Relaxed structures: Bi2S2Se

In Bi2S2Se, every Bi atom was replaced by As, Y or Sb. Each began in the structure of Bi2S2Se, and the atoms and the lattice relaxed within its symmetry.

Bi2S2Se (Pnnm), relaxed in r2SCAN (VASP):
{"group": "Pnnm", "cell": {"a": 5.565, "b": 13.178, "c": 4.106}, "sites": [["Bi", "4g", 0.0015, 0.8407, 0.5], ["S", "4g", 0.0029, 0.6959, 0], ["Se", "2a", 0, 0, 0]]}

As2S2Se (Pnnm), unstable to distortion according to a learned potential, relaxed in r2SCAN (VASP):
{"group": "Pnnm", "cell": {"a": 5.289, "b": 11.774, "c": 3.742}, "sites": [["As", "4g", 0.0103, 0.8369, 0.5], ["S", "4g", 0.0823, 0.6856, 0], ["Se", "2a", 0, 0, 0]]}

Y2S2Se (Immm), relaxed in PBEsol (VASP):
{"group": "Immm", "cell": {"a": 3.985, "b": 5.333, "c": 12.562}, "sites": [["S", "4i", 0, 0, 0.3059], ["Se", "2a", 0, 0, 0], ["Y", "4j", 0, 0.5, 0.3388]]}

Y2S2Se (Immm), held on the lattice of Bi2S2Se, relaxed in PBEsol (VASP):
{"group": "Immm", "cell": {"a": 4.069, "b": 5.536, "c": 13.046}, "sites": [["S", "4i", 0, 0, 0.2983], ["Se", "2a", 0, 0, 0], ["Y", "4j", 0, 0.5, 0.3391]]}

Y2S2Se (Immm), held on the lattice of Bi2S2Se, relaxed in r2SCAN (VASP):
{"group": "Immm", "cell": {"a": 4.106, "b": 5.565, "c": 13.177}, "sites": [["S", "4i", 0, 0, 0.2978], ["Se", "2a", 0, 0, 0], ["Y", "4j", 0, 0.5, 0.3395]]}
